Relaxed structures: AgCd

Films of AgCd with (110) faces were cut to different thicknesses. Each has the bulk's composition, and bare surfaces. The in-plane lattice was held at the bulk's, and all atoms relaxed.

The (110) surface of AgCd (Pm-3m), 4.7 Å film, relaxed in r2SCAN (VASP):
4
Lattice="3.3479 0 0 0 4.7346 0 0 0 15.3378" pbc="T T F"
Cd 1.674 0 6.412
Ag 0 2.367 6.51
Ag 0 0 8.827
Cd 1.674 2.367 8.926

The (110) surface of AgCd (Pm-3m), 4.7 Å film, relaxed in PBEsol (VASP):
4
Lattice="3.3111 0 0 0 4.6826 0 0 0 15.3378" pbc="T T F"
Cd 1.656 0 6.395
Ag 0 2.341 6.571
Ag 0 0 8.767
Cd 1.656 2.341 8.943
